Relaxed structures: SrZnNF

The amount of La in SrZnNF was varied, by putting it in place of one Sr atom in cells of 32 and 16 atoms. In each cell the atoms and the lattice relaxed.

SrZnNF (P4/nmm), relaxed in PBEsol (VASP):
{"group": "P4/nmm", "origin": 2, "cell": {"a": 3.66, "c": 8.37}, "sites": [["F", "2b", 0.25, 0.75, 0.5], ["N", "2c", 0.25, 0.25, 0.1342], ["Sr", "2c", 0.25, 0.25, 0.6854], ["Zn", "2a", 0.25, 0.75, 0]]}

La substituting for Sr in SrZnNF (P4/nmm), 12.5% La, relaxed in PBEsol (VASP) (doubtful):
{"group": "I4mm", "cell": {"a": 7.314, "c": 16.847}, "sites": [["F", "8d", 0, 0.2436, 0.2463], ["F", "8d", 0, 0.2531, 0.7509], ["La", "2a", 0, 0, 0.1494], ["N", "2a", 0, 0, 0.4359], ["N", "2a", 0, 0, 0.9311], ["N", "4b", 0, 0.5, 0.4321], ["N", "8c", 0.2419, 0.2419, 0.0724], ["Sr", "2a", 0, 0, 0.6601], ["Sr", "4b", 0, 0.5, 0.156], ["Sr", "8c", 0.2495, 0.2495, 0.3424], ["Zn", "8d", 0, 0.2503, 0.5017], ["Zn", "8d", 0, 0.2515, 0.998]]}

La substituting for Sr in SrZnNF (P4/nmm), 25% La, spin-polarized, relaxed in PBEsol (VASP):
{"group": "I4mm", "cell": {"a": 5.166, "c": 16.877}, "sites": [["F", "8c", 0.2468, 0.2468, 0.9978], ["La", "2a", 0, 0, 0.9019], ["N", "2a", 0, 0, 0.1828], ["N", "2a", 0, 0, 0.6832], ["N", "4b", 0, 0.5, 0.3267], ["Sr", "2a", 0, 0, 0.4037], ["Sr", "4b", 0, 0.5, 0.0923], ["Zn", "8c", 0.249, 0.249, 0.2497]]}
